YScAl2N4 (Fmmm)

This crystal was built from YScIn2N4 (Pmm2; itself made from ScN by substitution) by replacing In by Al, then rearranging the Y and Al atoms into a pattern of space group Fmm2.

How was it computed?
Structure relaxed by PBEsol in the program Quantum ESPRESSO. Also run on that structure: r2SCAN (VASP). Relaxed separately: the machine-learned potential SevenNet-0.

Computing times, on virtual CPUs of a shared server
Method | k-points | One run
PBEsol (Quantum ESPRESSO) | 6×6×6 | 2.4 min on 6 CPUs
r2SCAN (VASP) | 6×6×6 | not given
SevenNet-0 | n/a | under 1 s on 1 CPU
One run is the wall time to compute the 16-atom cell from scratch, at fixed geometry with those k-points, plus any analysis of its bands, orbitals and charges, which differs between methods.

Where are the atoms?
Orthorhombic, Fmmm (No. 69), with a = 6.281 Å, b = 8.697 Å, c = 12.516 Å
N 16m (0, 0.234, 0.1323), 8g (0.226, 0, 0), 8d (1/4, 0, 1/4)
Sc 8e (1/4, 1/4, 0)
Y 8i (0, 0, 0.3709)
Al 8i (0, 0, 0.1220), 8f (1/4, 1/4, 1/4)

Y has 6 N at 2.18 to 2.36 Å; Sc has 6 N at 2.18 to 2.29 Å; Al has 6 N at 2.04 to 2.24 Å.

What does the calculation predict?
Property | Method and value
Band gap (eV) | PBEsol gives 0.67, r2SCAN gives 1.15
Formation energy (eV/atom) | PBEsol gives −1.464, SevenNet-0 gives −1.352
Volume per atom (Å³) | PBEsol gives 10.68, SevenNet-0 gives 11.01
Bulk modulus (GPa) | SevenNet-0 gives 214
Harmonic-mean electron mass (m_e) | PBEsol gives 0.370
Harmonic-mean hole mass (m_e) | PBEsol gives 0.44

In PBEsol the gap is indirect; the valence edge is mainly N p; the conduction edge is mainly Sc d and Y d.

What is known of its stability?
At 0 K, SevenNet-0 finds it unstable, with imaginary vibration at the zone centre (down to 141i cm⁻¹). In PBEsol another ordering, of space group Pmm2, lies 30 meV/atom lower.